AgPtNiZn (I-4m2)

AgPtNiZn was modelled from MgPtNiZn (I-4m2) by replacing Mg by Ag.

Structure relaxed by r2SCAN in our DFT code. Relaxed separately: PBEsol (our DFT code).

Computing times, on virtual CPUs of a shared AMD EPYC server
Method | k-points | One run
r2SCAN (our DFT code) | 12×12×12 | 85 s on 1 CPU
PBEsol (our DFT code) | 12×12×12 | 51 s on 1 CPU
v2-sregTM (VASP) | 12×12×12 | not given
rSCAN (VASP) | 12×12×12 | not given
HSE06 (our DFT code) | 10×10×10 | 45 s on 6 CPUs
HSE12 (our DFT code) | 10×10×10 | 60 s on 6 CPUs
One run is the wall time to compute the 4-atom cell from scratch, at fixed geometry with those k-points, plus any analysis of its bands, orbitals and charges, which differs between methods.

The properties listed below are for a state with no moment on Ni. The plasma energy is the unscreened one, from the bands' slopes on the Fermi surface, which was sampled on a fine grid of its own, and not on the k-mesh. It is not the plasmon's energy, which is shifted by transitions between bands. Among metals that have been measured, Drude fits to optical data mostly come within 10% of such values for simple and noble metals. They are up to about 40% lower for transition metals and their compounds, and lower still for strongly correlated ones. The mean over directions is a root mean square. Spin-orbit coupling can matter with Pt: in tests on metals with 5d elements, it lowered the plasma energy by 5% typically and 17% at most. The resistivity is only the part that phonons cause in a perfect, ordered crystal, by the Boltzmann equation with harmonic phonons and no thermal expansion. In tests, half of 74 compounds measured 1.1 to 2 times r2SCAN's value, or 1.2 to 2.1 times PBEsol's, in part from their defects. A quarter measured more, carbides often several times as much, and a few about a third less than was computed. Spin-orbit coupling is left out, and can matter with Pt: in tests with Ta, W, Re, Ir and Pt, leaving it out put the resistivity 4 to 36% low. The mean over directions is the inverse of the mean conductivity, and is near a polycrystal's value.

The crystal is tetragonal (I-4m2). Its primitive cell in POSCAR format:
AgPtNiZn
1.0
-1.9155 1.9155 3.8257
1.9155 -1.9155 3.8257
1.9155 1.9155 -3.8257
Ag Ni Zn Pt
1 1 1 1
Direct
0 0 0
0.25 0.75 0.5
0.5 0.5 0
0.75 0.25 0.5

Method | Formation energy (eV/atom) | Volume per atom (Å³) | Resistivity from phonons at 300 K (mean over directions), in μΩ cm | Drude plasma energy (mean over directions), in eV
r2SCAN | −0.112 | 14.04 | 5.83 | 6.36
PBEsol | −0.116 | 13.79 | 5.89 | 6.15

It has no band gap in r2SCAN. It has none in HSE06 or HSE12 either.

At 0 K, r2SCAN finds no imaginary vibration in a supercell of 500 atoms.